Relaxed structures: C6H4ClNO

In C6H4ClNO, every Cl atom was replaced by F or I. Each began in the structure of C6H4ClNO, and the atoms and the lattice relaxed within its symmetry.

C6H4ClNO (P21), relaxed in rVV10:
{"group": "P2_1", "cell": {"a": 7.167, "b": 3.689, "c": 11.511, "beta": 102.73}, "sites": [["C", "2a", 0.1703, 0.4425, 0.7146], ["C", "2a", 0.2701, 0.3005, 0.823], ["C", "2a", 0.2725, 0.5519, 0.6309], ["C", "2a", 0.4278, 0.877, 0.2327], ["C", "2a", 0.4702, 0.2665, 0.8506], ["C", "2a", 0.4731, 0.5188, 0.6573], ["Cl", "2a", 0.1406, 0.1608, 0.9274], ["H", "2a", 0.0155, 0.4684, 0.6963], ["H", "2a", 0.1994, 0.6673, 0.5462], ["H", "2a", 0.2726, 0.8529, 0.2139], ["H", "2a", 0.4558, 0.6533, 0.0644], ["N", "2a", 0.4326, 0.1357, 0.4325], ["O", "2a", 0.2553, 0.141, 0.4076]]}

C6H4FNO (P21), relaxed in rVV10:
{"group": "P2_1", "cell": {"a": 7.048, "b": 3.631, "c": 11.923, "beta": 105.68}, "sites": [["C", "2a", 0.1297, 0.1311, 0.7638], ["C", "2a", 0.1474, 0.9931, 0.6563], ["C", "2a", 0.2977, 0.229, 0.85], ["C", "2a", 0.3333, 0.9537, 0.6349], ["C", "2a", 0.48, 0.1854, 0.8261], ["C", "2a", 0.4976, 0.55, 0.2785], ["F", "2a", 0.3536, 0.7826, 0.0891], ["H", "2a", 0.0158, 0.6624, 0.2223], ["H", "2a", 0.2902, 0.3389, 0.9336], ["H", "2a", 0.3437, 0.844, 0.5521], ["H", "2a", 0.3521, 0.5214, 0.2926], ["N", "2a", 0.0188, 0.388, 0.4357], ["O", "2a", 0.1818, 0.3836, 0.4146]]}

C6H4INO (P21), unstable to distortion according to a learned potential, relaxed in rVV10:
{"group": "P2_1", "cell": {"a": 7.812, "b": 3.991, "c": 11.049, "beta": 110.03}, "sites": [["C", "2a", 0.1906, 0.9733, 0.6526], ["C", "2a", 0.2251, 0.128, 0.773], ["C", "2a", 0.3298, 0.9335, 0.6], ["C", "2a", 0.399, 0.2452, 0.8405], ["C", "2a", 0.4621, 0.7026, 0.2122], ["C", "2a", 0.4944, 0.5452, 0.3312], ["H", "2a", 0.1141, 0.1567, 0.8108], ["H", "2a", 0.2988, 0.8112, 0.507], ["H", "2a", 0.3841, 0.5061, 0.3687], ["H", "2a", 0.4266, 0.37, 0.933], ["I", "2a", 0.199, 0.8922, 0.1081], ["N", "2a", 0.0159, 0.8485, 0.5774], ["O", "2a", 0.1035, 0.3508, 0.3721]]}
